Relaxed structures from a DFT study of C on O's site in ZnO (P63mc)

They can include metastable forms and reference structures, such as a clean host or a free molecule. Learned potentials proposed many of the starting structures, and made any amorphous part.

A periodic cell (CO35Zn36, charge +3, net moment 1 μB), relaxed in DD-RSH-CAM:
72
Lattice="9.7064 0 0 4.8532 8.406 0 0 0 10.4233" pbc="T T T"
Zn 6.501 1.87 0.013
Zn 8.115 4.627 0.032
Zn 4.872 4.654 0.009
Zn 11.349 4.668 0.022
Zn 12.953 7.441 0.006
Zn 9.742 7.452 0
Zn 1.883 0.725 1.653
O 3.353 1.895 1.84
O 6.516 7.282 1.826
O 6.499 1.858 1.997
O 8.153 4.584 2.016
O 11.313 4.614 2.006
O 4.86 4.654 1.982
O 9.722 7.458 1.984
O 12.971 7.469 1.994
Zn 4.855 0.916 2.582
Zn 3.255 3.719 2.576
Zn 6.474 3.736 2.602
Zn 4.878 6.513 2.579
Zn 8.132 6.477 2.578
Zn 11.332 6.489 2.58
Zn 7.806 0.75 2.771
Zn 9.733 3.821 2.779
C 10.502 1.669 3.15
O 1.184 1.309 4.221
O 11.325 6.568 4.549
O 4.822 0.949 4.563
O 3.203 3.76 4.563
O 6.442 3.766 4.578
O 4.835 6.582 4.561
O 8.072 6.593 4.556
O 8.048 0.971 4.662
O 9.654 3.833 4.733
Zn 6.408 1.921 5.227
Zn 4.825 4.702 5.175
Zn 8.011 4.741 5.235
Zn 11.329 4.734 5.246
Zn 9.717 7.481 5.202
Zn 12.918 7.467 5.242
Zn 3.474 2.05 5.32
Zn 6.451 7.213 5.306
Zn 9.364 2.103 5.516
O 4.851 4.669 7.14
O 3.229 1.869 7.208
O 6.458 1.892 7.181
O 8.055 4.677 7.194
O 11.331 4.696 7.2
O 6.469 7.479 7.203
O 9.715 7.471 7.165
O 12.928 7.467 7.19
O 9.697 1.872 7.407
Zn 1.67 0.903 7.817
Zn 4.883 0.904 7.805
Zn 7.977 0.877 7.835
Zn 3.236 3.792 7.808
Zn 6.447 3.751 7.843
Zn 9.703 3.87 7.83
Zn 4.808 6.509 7.796
Zn 8.134 6.529 7.806
Zn 11.317 6.547 7.847
O 4.818 6.495 9.747
O 4.929 0.898 9.76
O 8.094 0.901 9.813
O 6.492 3.726 9.818
O 9.741 3.738 9.806
O 3.249 3.777 9.758
O 8.169 6.472 9.762
O 11.347 6.52 9.816
Zn 9.714 1.859 9.874
O 1.675 0.881 9.958
Zn 3.414 1.953 10.27
Zn 6.491 7.24 10.252

A periodic cell (CO35Zn36, charge +2, net moment 2 μB), relaxed in DD-RSH-CAM:
72
Lattice="9.7064 0 0 4.8532 8.406 0 0 0 10.4233" pbc="T T T"
Zn 6.522 1.858 0.037
Zn 8.125 4.637 0.038
Zn 4.879 4.66 0
Zn 11.355 4.671 0.017
Zn 12.96 7.449 0.017
Zn 1.893 0.773 1.797
O 3.416 1.885 1.85
O 6.546 7.303 1.848
O 6.614 1.822 2.019
O 4.89 4.647 1.974
O 8.197 4.569 2.02
O 11.335 4.631 1.994
O 9.732 7.456 1.967
O 12.979 7.478 1.993
Zn 4.955 0.909 2.579
Zn 3.264 3.718 2.569
Zn 6.51 3.712 2.593
Zn 4.883 6.52 2.568
Zn 8.16 6.461 2.581
Zn 11.354 6.518 2.578
Zn 8.141 0.859 2.774
Zn 9.793 3.726 2.773
C 10.255 1.544 3.135
O 1.144 1.206 4.246
O 4.765 0.953 4.555
O 3.184 3.771 4.553
O 6.423 3.766 4.57
O 4.799 6.569 4.553
O 8.03 6.609 4.556
O 11.285 6.562 4.552
O 7.97 0.953 4.741
O 9.632 3.831 4.74
Zn 6.356 1.919 5.224
Zn 3.308 1.997 5.217
Zn 4.813 4.697 5.177
Zn 7.989 4.748 5.224
Zn 11.302 4.729 5.233
Zn 6.397 7.357 5.21
Zn 9.683 7.488 5.192
Zn 12.882 7.463 5.233
Zn 9.398 2.047 5.463
O 4.843 4.674 7.149
O 3.197 1.87 7.154
O 6.429 1.9 7.191
O 8.037 4.688 7.191
O 11.319 4.697 7.195
O 6.448 7.502 7.151
O 9.696 7.476 7.163
O 12.913 7.46 7.195
O 9.684 1.881 7.392
Zn 1.65 0.912 7.817
Zn 4.847 0.922 7.785
Zn 7.969 0.887 7.806
Zn 3.225 3.777 7.786
Zn 6.439 3.752 7.849
Zn 9.684 3.861 7.807
Zn 4.812 6.524 7.784
Zn 8.093 6.546 7.784
Zn 11.301 6.548 7.843
O 3.257 3.769 9.747
O 4.839 6.508 9.746
O 4.937 0.908 9.751
O 8.103 0.901 9.79
O 6.502 3.721 9.827
O 9.743 3.744 9.792
O 8.156 6.483 9.75
O 11.35 6.526 9.811
O 1.684 0.898 9.941
Zn 9.721 1.862 9.888
Zn 3.409 1.942 10.291
Zn 6.498 7.29 10.29
Zn 9.737 7.458 10.411

A periodic cell (CO35Zn36, charge +1, net moment 3 μB), relaxed in DD-RSH-CAM:
72
Lattice="9.7064 0 0 4.8532 8.406 0 0 0 10.4233" pbc="T T T"
O 3.247 1.87 1.974
O 6.464 1.87 1.975
C 9.708 1.868 1.961
O 4.856 4.671 1.978
O 8.086 4.68 1.975
O 11.333 4.679 1.974
O 6.479 7.464 1.975
O 9.71 7.474 1.984
O 12.94 7.464 1.975
Zn 4.855 0.934 2.602
Zn 3.245 3.741 2.606
Zn 6.467 3.742 2.605
Zn 4.857 6.532 2.605
Zn 8.093 6.54 2.603
Zn 11.325 6.539 2.603
Zn 1.797 0.833 2.682
Zn 7.917 0.835 2.681
Zn 9.709 3.942 2.682
O 1.634 0.93 4.605
O 4.858 0.935 4.575
O 8.079 0.929 4.604
O 3.241 3.74 4.579
O 6.474 3.74 4.579
O 9.71 3.753 4.605
O 4.857 6.539 4.579
O 8.095 6.542 4.576
O 11.328 6.542 4.575
Zn 3.258 1.886 5.228
Zn 6.457 1.886 5.229
Zn 9.71 1.871 5.214
Zn 4.858 4.673 5.213
Zn 8.072 4.682 5.229
Zn 11.35 4.681 5.228
Zn 6.472 7.452 5.228
Zn 9.712 7.475 5.217
Zn 12.95 7.453 5.229
O 3.247 1.874 7.193
O 6.462 1.874 7.195
O 9.709 1.869 7.2
O 4.855 4.671 7.186
O 8.08 4.678 7.194
O 11.336 4.677 7.194
O 6.473 7.46 7.193
O 9.709 7.473 7.189
O 12.943 7.46 7.194
Zn 1.641 0.921 7.775
Zn 4.854 0.928 7.821
Zn 8.069 0.922 7.773
Zn 3.244 3.741 7.817
Zn 6.465 3.741 7.818
Zn 9.707 3.761 7.775
Zn 4.855 6.53 7.818
Zn 8.096 6.542 7.821
Zn 11.32 6.541 7.821
O 1.635 0.931 9.767
O 4.859 0.937 9.802
O 8.081 0.931 9.765
O 3.24 3.739 9.797
O 6.477 3.74 9.797
O 9.712 3.753 9.767
O 4.859 6.542 9.798
O 8.094 6.542 9.802
O 11.33 6.542 9.802
Zn 9.711 1.871 10.159
Zn 3.245 1.876 10.405
Zn 6.473 1.877 10.406
Zn 4.859 4.674 10.417
Zn 8.089 4.676 10.408
Zn 11.335 4.675 10.406
Zn 6.475 7.471 10.408
Zn 9.712 7.476 10.417
Zn 12.95 7.471 10.407

A periodic cell (CO35Zn36, net moment 2 μB), relaxed in DD-RSH-CAM:
72
Lattice="9.7064 0 0 4.8532 8.406 0 0 0 10.4233" pbc="T T T"
Zn 8.117 4.642 0.001
Zn 11.313 4.647 0.017
Zn 4.853 4.669 0.003
Zn 12.955 7.48 0.006
O 3.263 1.873 1.961
O 6.442 1.889 1.971
C 9.712 1.921 1.969
O 4.819 4.681 1.983
O 8.048 4.716 1.978
O 11.281 4.681 2.002
O 6.487 7.428 1.957
O 9.711 7.484 1.982
O 12.928 7.506 1.994
Zn 1.69 0.872 2.539
Zn 4.854 0.938 2.606
Zn 3.199 3.74 2.597
Zn 6.449 3.761 2.596
Zn 8.101 6.55 2.613
Zn 11.322 6.543 2.608
Zn 4.843 6.553 2.594
Zn 7.987 0.945 2.673
Zn 9.623 3.805 2.698
O 1.626 0.937 4.535
O 4.859 0.944 4.582
O 8.069 0.939 4.627
O 3.23 3.75 4.578
O 6.465 3.753 4.582
O 4.85 6.547 4.575
O 8.096 6.556 4.59
O 11.329 6.554 4.586
O 9.7 3.795 4.667
Zn 3.236 1.881 5.186
Zn 6.457 1.897 5.231
Zn 9.716 1.889 5.17
Zn 4.846 4.682 5.208
Zn 8.062 4.698 5.244
Zn 11.339 4.696 5.234
Zn 6.468 7.481 5.19
Zn 9.715 7.484 5.22
Zn 12.947 7.472 5.224
O 3.257 1.874 7.163
O 6.472 1.877 7.201
O 9.724 1.857 7.162
O 4.854 4.67 7.189
O 8.082 4.669 7.214
O 11.335 4.675 7.21
O 6.478 7.45 7.165
O 9.718 7.47 7.196
O 12.946 7.462 7.198
Zn 1.645 0.918 7.751
Zn 4.86 0.932 7.814
Zn 8.096 0.933 7.783
Zn 3.24 3.733 7.818
Zn 6.465 3.741 7.831
Zn 9.711 3.727 7.792
Zn 4.858 6.535 7.815
Zn 8.098 6.538 7.817
Zn 11.33 6.537 7.839
O 1.701 0.882 9.711
O 4.886 0.927 9.792
O 8.11 0.926 9.761
O 3.236 3.731 9.799
O 6.475 3.738 9.808
O 9.722 3.694 9.773
O 4.861 6.536 9.796
O 8.12 6.512 9.792
O 11.342 6.523 9.819
Zn 9.789 1.79 10.323
Zn 3.264 1.86 10.4
Zn 6.505 1.867 10.411
Zn 6.499 7.444 10.4
Zn 9.722 7.467 10.421

A periodic cell (CO35Zn36, charge -1, net moment 1 μB), relaxed in DD-RSH-CAM:
72
Lattice="9.7064 0 0 4.8532 8.406 0 0 0 10.4233" pbc="T T T"
Zn 3.236 1.864 0.01
Zn 6.533 1.872 0.018
Zn 4.856 4.677 0.017
Zn 11.316 4.682 0.009
Zn 9.724 7.488 0.004
Zn 12.971 7.532 0.018
O 3.24 1.838 1.99
O 6.473 1.855 1.998
C 9.72 1.888 1.95
O 4.822 4.652 1.992
O 8.029 4.739 1.96
O 11.305 4.703 1.988
O 6.494 7.391 1.959
O 9.715 7.483 1.984
O 12.928 7.476 1.996
Zn 1.576 0.849 2.58
Zn 4.86 0.941 2.607
Zn 3.184 3.711 2.587
Zn 6.468 3.732 2.587
Zn 9.618 3.755 2.577
Zn 4.844 6.537 2.586
Zn 11.327 6.549 2.61
Zn 8.108 6.554 2.618
Zn 8.122 0.946 2.708
O 1.659 0.913 4.607
O 4.865 0.94 4.591
O 3.237 3.743 4.576
O 6.466 3.746 4.58
O 9.705 3.793 4.611
O 4.855 6.534 4.58
O 8.106 6.555 4.599
O 11.33 6.554 4.593
O 8.053 0.917 4.689
Zn 9.722 1.885 5.109
Zn 3.247 1.876 5.196
Zn 6.459 1.891 5.236
Zn 4.85 4.672 5.207
Zn 8.079 4.685 5.207
Zn 11.333 4.685 5.197
Zn 6.473 7.464 5.206
Zn 9.721 7.486 5.226
Zn 12.953 7.457 5.237
O 9.727 1.884 7.122
O 3.267 1.886 7.176
O 6.47 1.888 7.21
O 4.856 4.676 7.194
O 8.073 4.689 7.181
O 11.353 4.696 7.177
O 6.475 7.457 7.18
O 9.721 7.486 7.206
O 12.956 7.468 7.211
Zn 1.631 0.941 7.743
Zn 9.715 3.752 7.742
Zn 4.863 0.948 7.842
Zn 8.117 0.955 7.774
Zn 3.238 3.741 7.826
Zn 6.474 3.749 7.835
Zn 4.862 6.54 7.835
Zn 8.098 6.549 7.821
Zn 11.337 6.547 7.842
O 1.684 0.92 9.691
O 8.125 0.961 9.74
O 9.724 3.809 9.689
O 4.886 0.956 9.816
O 3.238 3.743 9.805
O 6.477 3.748 9.81
O 4.861 6.545 9.809
O 8.11 6.556 9.79
O 11.353 6.566 9.815
Zn 9.793 1.924 10.393
Zn 8.117 4.678 10.413
Zn 6.485 7.5 10.413

A periodic cell (CO35Zn36, charge -2), relaxed in DD-RSH-CAM:
72
Lattice="9.7064 0 0 4.8532 8.406 0 0 0 10.4233" pbc="T T T"
Zn 3.204 1.859 0.014
Zn 6.512 1.857 0.015
Zn 4.862 4.679 0.036
Zn 8.128 4.655 0.013
Zn 11.298 4.655 0.012
Zn 6.471 7.524 0.018
Zn 9.71 7.478 0.01
Zn 12.95 7.521 0.015
Zn 9.709 1.881 0.054
O 3.3 1.865 1.977
O 6.405 1.861 1.977
C 9.699 1.852 2.005
O 4.86 4.673 2.004
O 8.073 4.722 1.977
O 11.354 4.724 1.976
O 6.513 7.427 1.979
O 12.901 7.415 1.977
O 9.707 7.471 1.989
Zn 4.852 0.922 2.62
Zn 8.11 0.941 2.592
Zn 1.593 0.957 2.601
Zn 3.216 3.723 2.579
Zn 6.507 3.718 2.578
Zn 9.718 3.693 2.586
Zn 8.097 6.538 2.619
Zn 11.312 6.538 2.621
Zn 4.857 6.577 2.578
O 4.857 0.925 4.606
O 3.252 3.745 4.582
O 6.47 3.742 4.581
O 4.859 6.532 4.581
O 8.103 6.544 4.606
O 11.32 6.542 4.607
O 1.69 0.901 4.66
O 8.026 0.897 4.659
O 9.715 3.808 4.652
Zn 9.709 1.867 5.005
Zn 3.255 1.883 5.214
Zn 6.463 1.88 5.212
Zn 4.863 4.674 5.203
Zn 8.084 4.675 5.209
Zn 11.345 4.675 5.212
Zn 6.475 7.46 5.21
Zn 9.712 7.473 5.234
Zn 12.949 7.457 5.212
O 9.706 1.868 7.07
O 3.26 1.888 7.192
O 6.448 1.887 7.191
O 4.857 4.673 7.195
O 8.066 4.682 7.189
O 11.353 4.681 7.191
O 6.469 7.448 7.19
O 12.946 7.444 7.192
O 9.708 7.474 7.214
Zn 1.603 0.946 7.734
Zn 8.103 0.943 7.732
Zn 9.709 3.718 7.732
Zn 4.854 0.94 7.844
Zn 3.242 3.74 7.841
Zn 6.472 3.739 7.839
Zn 4.855 6.538 7.841
Zn 8.084 6.537 7.842
Zn 11.329 6.536 7.843
O 1.654 0.926 9.681
O 8.057 0.92 9.678
O 9.712 3.78 9.678
O 4.856 0.94 9.807
O 3.245 3.745 9.811
O 6.474 3.743 9.81
O 4.858 6.544 9.811
O 8.091 6.545 9.805
O 11.328 6.544 9.807

A periodic cell (CO35Zn36, charge +2), relaxed in DD-RSH-CAM:
72
Lattice="9.7064 0 0 4.8532 8.406 0 0 0 10.4233" pbc="T T T"
Zn 6.509 1.874 0.022
Zn 8.111 4.634 0.032
Zn 4.852 4.669 0.004
Zn 12.964 7.47 0.038
Zn 11.334 4.655 0.051
Zn 1.913 0.721 1.769
O 3.443 1.873 1.828
O 6.577 7.232 1.813
O 6.553 1.867 1.998
O 8.141 4.573 2.007
O 11.269 4.577 2.033
O 4.827 4.672 1.977
O 9.758 7.44 1.971
O 12.994 7.554 2.025
Zn 4.943 0.895 2.578
Zn 3.231 3.687 2.564
Zn 6.448 3.749 2.584
Zn 8.183 6.447 2.579
Zn 4.891 6.545 2.56
Zn 11.375 6.494 2.582
Zn 8.063 0.964 2.768
Zn 9.658 3.648 2.775
C 10.37 1.522 3.058
O 1.059 1.262 4.232
O 4.801 0.943 4.56
O 3.188 3.753 4.556
O 6.411 3.78 4.568
O 4.821 6.588 4.551
O 8.062 6.603 4.557
O 11.316 6.557 4.551
O 7.982 0.971 4.722
O 9.627 3.843 4.747
Zn 6.376 1.936 5.229
Zn 4.8 4.714 5.173
Zn 7.986 4.745 5.23
Zn 11.301 4.722 5.224
Zn 6.434 7.307 5.236
Zn 9.716 7.477 5.196
Zn 12.897 7.482 5.224
Zn 3.401 2.013 5.263
Zn 9.393 2.072 5.473
O 4.831 4.682 7.145
O 3.216 1.869 7.173
O 6.435 1.908 7.192
O 8.035 4.686 7.195
O 11.318 4.697 7.193
O 6.461 7.494 7.159
O 9.717 7.47 7.164
O 12.918 7.471 7.19
O 9.69 1.88 7.396
Zn 1.658 0.91 7.816
Zn 4.866 0.911 7.792
Zn 7.975 0.895 7.814
Zn 3.218 3.783 7.8
Zn 6.429 3.763 7.847
Zn 9.685 3.862 7.814
Zn 4.809 6.531 7.787
Zn 8.115 6.543 7.783
Zn 11.321 6.542 7.858
O 4.942 0.895 9.747
O 4.826 6.516 9.745
O 8.176 6.476 9.74
O 8.101 0.915 9.798
O 6.478 3.737 9.82
O 9.732 3.735 9.797
O 3.237 3.766 9.756
O 11.37 6.513 9.834
O 1.699 0.878 9.908
Zn 9.739 1.851 9.896
Zn 3.412 1.933 10.282
Zn 6.507 7.269 10.266
Zn 9.749 7.448 10.415
